Computed properties of InAlB2N4 (Pmm2)

InAlB2N4 was derived from InAlB2P4 (Pmm2; itself made from InP by substitution) by replacing P by N.

Method
Structure relaxed by r2SCAN in our DFT code. Relaxed separately: PBEsol (our DFT code).

Computing times, on virtual CPUs of a shared AMD EPYC server
Method | k-points | One run
r2SCAN (our DFT code) | 8×4×6 | 33 s on 1 CPU
PBEsol (our DFT code) | 8×4×6 | 21 s on 1 CPU
HLE17 (VASP) | 8×4×6 | not given
r2SCAN+SOC (our DFT code) | 8×4×6 | 74 s on 1 CPU
HSE06 (VASP) | 10×6×8 | not given
G0W0@r2SCAN (VASP) | 5×3×3 | not given
evGW@r2SCAN (VASP) | 4×2×3 | not given
RPA@r2SCAN (VASP) | n/a | not given
One run is the wall time to compute the 8-atom cell from scratch, at fixed geometry with those k-points, plus any analysis of its bands, orbitals and charges, which differs between methods. HSE06 (VASP) takes its exact exchange from every second k-point along each axis. The RPA's time for a cell covers about twenty starts of its program, on the primitive cell and several k-meshes, which count as one run.

For the thermal conductivity, force constants were fitted to randomly displaced supercells, with k-meshes of their own, for the phonons' Boltzmann equation with three-phonon, four-phonon and isotope scattering. The crystal is perfect, ordered and at its 0 K volume, and conduction and scattering by electrons are left out. With PBEsol, half of about 90 measured crystals came within a fifth and nine in ten within a factor of 1.7, not counting the softest and most anharmonic, for which no value is given. Where vibrations are sensitive to thermal motion, as here, PBEsol has typically come out a sixth too low. A random alloy can conduct several times less than an ordered one, and tens of times less if its masses differ widely.

Structure
Orthorhombic, Pmm2 (No. 25), with a = 2.863 Å, b = 5.782 Å, c = 4.356 Å
B 2h (1/2, 0.245, 0.498)
Al 1a (0, 0, 0.006)
N 1c (1/2, 0, 0.729), 2g (0, 0.227, 0.307), 1d (1/2, 1/2, 0.655)
In 1b (0, 1/2, 0.999)

Properties
Property | r2SCAN | PBEsol
Band gap (eV) | 2.60 | 2.14
Formation energy (eV/atom) | −0.552 | −0.535
Volume per atom (Å³) | 9.01 | 8.96
Mean lattice thermal conductivity at 300 K (W/(m K)) | n/a | 24.3

In r2SCAN the gap is indirect; the valence edge is mainly N p. evGW@r2SCAN tends to overestimate gaps. The self-consistent evGW@r2SCAN in the program VASP gives a band gap of 3.71 eV. G0W0@r2SCAN in the program VASP disagrees on the band gap, giving 3.58 eV. The hybrid HSE06 in the program VASP disagrees on the band gap, giving 3.55 eV.

Stability
At 0 K, r2SCAN finds no imaginary vibration at the zone centre. The RPA's numerical error is about 5 meV per atom in a crystal with a clear gap and 15 in one without, or at times three times that, so it doesn't resolve smaller differences. In RPA@r2SCAN (VASP), at the r2SCAN geometry, this crystal's formation energy from the elements is −0.516 eV/atom.